Relaxed structures: AuCuGa2Te4

In AuCuGa2Te4, a fraction x of the Te atoms was replaced by Se. Every composition used one cell of 8 atoms with 4 of these sites, and the atoms and the lattice relaxed.

AuCuGa2Te4 (I-42m), relaxed in SOGGA (VASP):
{"group": "I-42m", "cell": {"a": 6.06, "c": 12.098}, "sites": [["Au", "2b", 0, 0, 0.5], ["Cu", "2a", 0, 0, 0], ["Ga", "4d", 0, 0.5, 0.25], ["Te", "8i", 0.239, 0.239, 0.8792]]}

AuCuGa2Te4 (I-42m), relaxed in LDA (SIESTA):
{"group": "I-42m", "cell": {"a": 6.086, "c": 12.144}, "sites": [["Au", "2b", 0, 0, 0.5], ["Cu", "2a", 0, 0, 0], ["Ga", "4d", 0, 0.5, 0.25], ["Te", "8i", 0.2382, 0.2382, 0.8782]]}

AuCuGa2Te3Se (Cm), relaxed in PBEsol (our DFT code):
{"group": "Cm", "cell": {"a": 8.486, "b": 8.436, "c": 7.328, "beta": 125.33}, "sites": [["Au", "2a", 0.4885, 0, 0.994], ["Cu", "2a", 0.0076, 0, 0.9867], ["Ga", "4b", 0.0021, 0.2392, 0.5086], ["Se", "2a", 0.1153, 0, 0.7519], ["Te", "2a", 0.1429, 0.5, 0.7615], ["Te", "4b", 0.1208, 0.2373, 0.2444]]}

AuCuGa2Te3Se (Cm), relaxed in r2SCAN+SOC (our DFT code):
{"group": "Cm", "cell": {"a": 8.512, "b": 8.459, "c": 7.394, "beta": 125.1}, "sites": [["Au", "2a", 0.4913, 0, 0.9962], ["Cu", "2a", 0.0072, 0, 0.9862], ["Ga", "4b", 0.0017, 0.2391, 0.5084], ["Se", "2a", 0.1139, 0, 0.7482], ["Te", "2a", 0.1406, 0.5, 0.7589], ["Te", "4b", 0.1217, 0.2377, 0.2468]]}

AuCuGa2Te3Se (Cm), relaxed in HISS (our DFT code):
{"group": "Cm", "cell": {"a": 8.426, "b": 8.364, "c": 7.417, "beta": 124.6}, "sites": [["Au", "2a", 0.0044, 0.5, 0.9932], ["Cu", "2a", 0.4792, 0.5, 0.9879], ["Ga", "4b", 0.0062, 0.2601, 0.508], ["Se", "2a", 0.13, 0.5, 0.741], ["Te", "2a", 0.1172, 0, 0.7552], ["Te", "4b", 0.1284, 0.2394, 0.2534]]}

AuCuGa2Te3Se (Cm), relaxed in HSE06 (VASP):
{"group": "Cm", "cell": {"a": 8.476, "b": 8.43, "c": 7.441, "beta": 124.72}, "sites": [["Au", "2a", 0.4922, 0, 0.9953], ["Cu", "2a", 0.0086, 0, 0.9872], ["Ga", "4b", 0.0008, 0.2395, 0.508], ["Se", "2a", 0.113, 0, 0.7436], ["Te", "2a", 0.139, 0.5, 0.7562], ["Te", "4b", 0.1228, 0.239, 0.2508]]}

AuCuGa2Te2Se2 (C2), relaxed in PBEsol (our DFT code):
{"group": "C2", "cell": {"a": 13.165, "b": 5.858, "c": 5.875, "beta": 116.35}, "sites": [["Au", "2b", 0, 0.4811, 0.5], ["Cu", "2a", 0, 0.0294, 0], ["Ga", "4c", 0.25, 0.4959, 0.2299], ["Se", "4c", 0.126, 0.2365, 0.8871], ["Te", "4c", 0.1201, 0.7623, 0.3557]]}

AuCuGa2Te2Se2 (C2), relaxed in SOGGA (VASP):
{"group": "C2", "cell": {"a": 13.113, "b": 5.831, "c": 5.849, "beta": 116.36}, "sites": [["Au", "2b", 0, 0.4804, 0.5], ["Cu", "2a", 0, 0.03, 0], ["Ga", "4c", 0.25, 0.4959, 0.2299], ["Se", "4c", 0.126, 0.2368, 0.8868], ["Te", "4c", 0.1199, 0.762, 0.3557]]}

AuCuGa2Te2Se2 (C2), relaxed in r2SCAN+SOC (our DFT code):
{"group": "C2", "cell": {"a": 13.311, "b": 5.862, "c": 5.89, "beta": 116.13}, "sites": [["Au", "2b", 0, 0.4838, 0.5], ["Cu", "2a", 0, 0.0296, 0], ["Ga", "4c", 0.25, 0.9954, 0.77], ["Se", "4c", 0.128, 0.2366, 0.8884], ["Te", "4c", 0.1214, 0.7613, 0.3573]]}

AuCuGa2Te2Se2 (C2), relaxed in HISS (our DFT code):
{"group": "C2", "cell": {"a": 13.417, "b": 5.793, "c": 5.833, "beta": 115.75}, "sites": [["Au", "2b", 0, 0.5184, 0.5], ["Cu", "2a", 0, 0.9702, 0], ["Ga", "4c", 0.2499, 0.0035, 0.7312], ["Se", "4c", 0.132, 0.7621, 0.3724], ["Te", "4c", 0.1237, 0.2401, 0.8862]]}

AuCuGa2Te2Se2 (C2), relaxed in HSE06 (VASP):
{"group": "C2", "cell": {"a": 13.448, "b": 5.839, "c": 5.868, "beta": 115.84}, "sites": [["Au", "2b", 0, 0.5157, 0.5], ["Cu", "2a", 0, 0.9701, 0], ["Ga", "4c", 0.25, 0.0045, 0.7309], ["Se", "4c", 0.1307, 0.7626, 0.3716], ["Te", "4c", 0.1228, 0.2401, 0.8861]]}

AuCuGa2Te2Se2 (C2), relaxed in LDA (SIESTA):
{"group": "C2", "cell": {"a": 13.192, "b": 5.839, "c": 5.868, "beta": 116.14}, "sites": [["Au", "2b", 0, 0.4698, 0.5], ["Cu", "2a", 0, 0.0298, 0], ["Ga", "4c", 0.2498, 0, 0.766], ["Se", "4c", 0.1284, 0.2371, 0.8932], ["Te", "4c", 0.1194, 0.7631, 0.3578]]}

AuCuGa2TeSe3 (Cm), relaxed in PBEsol (our DFT code):
{"group": "Cm", "cell": {"a": 8.083, "b": 8.193, "c": 7.074, "beta": 124.71}, "sites": [["Au", "2a", 0.4958, 0, 0.012], ["Cu", "2a", 0.0218, 0, 0.0122], ["Ga", "4b", 0.4937, 0.2593, 0.4916], ["Se", "2a", 0.1088, 0, 0.7427], ["Se", "4b", 0.1221, 0.2363, 0.2465], ["Te", "2a", 0.1421, 0.5, 0.7569]]}

AuCuGa2TeSe3 (Cm), relaxed in r2SCAN+SOC (our DFT code):
{"group": "Cm", "cell": {"a": 8.055, "b": 8.228, "c": 7.137, "beta": 124.21}, "sites": [["Au", "2a", 0.0293, 0.5, 0.0393], ["Cu", "2a", 0.0184, 0, 0.9994], ["Ga", "4b", 0.4853, 0.2616, 0.4904], ["Se", "2a", 0.1144, 0, 0.7378], ["Se", "4b", 0.1159, 0.2317, 0.2476], ["Te", "2a", 0.1355, 0.5, 0.7474]]}

AuCuGa2TeSe3 (Cm), relaxed in HISS (our DFT code):
{"group": "Cm", "cell": {"a": 7.992, "b": 8.124, "c": 7.174, "beta": 123.78}, "sites": [["Au", "2a", 0.0165, 0.5, 0.0144], ["Cu", "2a", 0.4899, 0.5, 0.011], ["Ga", "4b", 0.4978, 0.2413, 0.492], ["Se", "2a", 0.1254, 0.5, 0.7295], ["Se", "4b", 0.1295, 0.2377, 0.2561], ["Te", "2a", 0.1137, 0, 0.7488]]}

AuCuGa2TeSe3 (Cm), relaxed in HSE06 (VASP):
{"group": "Cm", "cell": {"a": 8.043, "b": 8.19, "c": 7.201, "beta": 123.89}, "sites": [["Au", "2a", 0.0124, 0.5, 0.0239], ["Cu", "2a", 0.4855, 0.5, 0.0057], ["Ga", "4b", 0.0014, 0.2598, 0.4916], ["Se", "2a", 0.1237, 0.5, 0.7327], ["Se", "4b", 0.1313, 0.2355, 0.2532], ["Te", "2a", 0.1131, 0, 0.7482]]}

AuCuGa2Se4 (I-42m), relaxed in PBEsol (our DFT code):
{"group": "I-42m", "cell": {"a": 5.64, "c": 11.471}, "sites": [["Au", "2b", 0, 0, 0.5], ["Cu", "2a", 0, 0, 0], ["Ga", "4d", 0, 0.5, 0.25], ["Se", "8i", 0.2359, 0.2359, 0.8746]]}

AuCuGa2Se4 (I-42m), relaxed in SOGGA (VASP):
{"group": "I-42m", "cell": {"a": 5.617, "c": 11.431}, "sites": [["Au", "2b", 0, 0, 0.5], ["Cu", "2a", 0, 0, 0], ["Ga", "4d", 0, 0.5, 0.25], ["Se", "8i", 0.2361, 0.2361, 0.8747]]}

AuCuGa2Se4 (I-42m), relaxed in r2SCAN+SOC (our DFT code):
{"group": "I-42m", "cell": {"a": 5.641, "c": 11.616}, "sites": [["Au", "2b", 0, 0, 0.5], ["Cu", "2a", 0, 0, 0], ["Ga", "4d", 0, 0.5, 0.25], ["Se", "8i", 0.2363, 0.2363, 0.8727]]}

AuCuGa2Se4 (I-42m), relaxed in HISS (our DFT code):
{"group": "I-42m", "cell": {"a": 5.578, "c": 11.776}, "sites": [["Au", "2b", 0, 0, 0.5], ["Cu", "2a", 0, 0, 0], ["Ga", "4d", 0, 0.5, 0.25], ["Se", "8i", 0.2379, 0.2379, 0.8694]]}

AuCuGa2Se4 (I-42m), relaxed in HSE06 (VASP):
{"group": "I-42m", "cell": {"a": 5.619, "c": 11.807}, "sites": [["Au", "2b", 0, 0, 0.5], ["Cu", "2a", 0, 0, 0], ["Ga", "4d", 0, 0.5, 0.25], ["Se", "8i", 0.2377, 0.2377, 0.8704]]}
